GaB2N2Sb (Fmm2)

GaB2N2Sb was modelled from AlB2N2As (Fmm2; itself made from BN by substitution) by replacing Al by Ga, then replacing As by Sb.

Method
VASP relaxed the cell in r2SCAN+rVV10, with PBE PAW potentials (B, N, Ga_d, Sb), a 520 eV cutoff, Gaussian smearing of 0.1 eV. A copy was also relaxed with rev-vdW-DF2 (VASP).

Computing times, on virtual CPUs of a shared AMD EPYC server
Method | k-points | One run
r2SCAN+rVV10 (VASP) | 11×11×11 | 3.9 min on 8 CPUs
rev-vdW-DF2 (VASP) | 11×11×11 | 4.2 min on 2 CPUs
TPSS (VASP) | 11×11×11 | 9 min on 2 CPUs
TASK (VASP) | 11×11×11 | 6.9 min on 2 CPUs
HSE06 (VASP) | 6×6×6 | 46 min on 16 CPUs
One run is the wall time to compute the 6-atom cell from scratch, at fixed geometry with those k-points, plus any analysis of its bands, orbitals and charges, which differs between methods.

A machine-learned potential finds that this structure, once disturbed, distorts and gains at least 173 meV per atom. The density of states is a broadened average over interpolated bands, and can be 20% or more from the value at the Fermi level itself.

Structure
The crystal is orthorhombic (Fmm2). Its primitive cell in JSON:
{"lattice_angstrom": [[0.0, 5.2867, 2.5138], [3.1051, 0.0, 2.5138], [3.1051, 5.2867, 0.0]], "species": ["B", "B", "N", "N", "Ga", "Sb"], "fractional": [[0.9149, 0.3378, 0.6622], [0.3378, 0.9149, 0.0851], [0.6388, 0.0464, 0.9536], [0.0464, 0.6388, 0.3612], [0.7764, 0.7764, 0.2236], [0.2858, 0.2858, 0.7142]]}

Properties
Formation energy (eV/atom): r2SCAN+rVV10 gives −0.136, rev-vdW-DF2 gives −0.108
Volume per atom (Å³): r2SCAN+rVV10 gives 13.76, rev-vdW-DF2 gives 14.73
Density of states at E_F (states/eV per atom): r2SCAN+rVV10 gives 0.18, rev-vdW-DF2 gives 0.26

It has no band gap in r2SCAN+rVV10, and the states at the Fermi level are mainly Sb p and N p.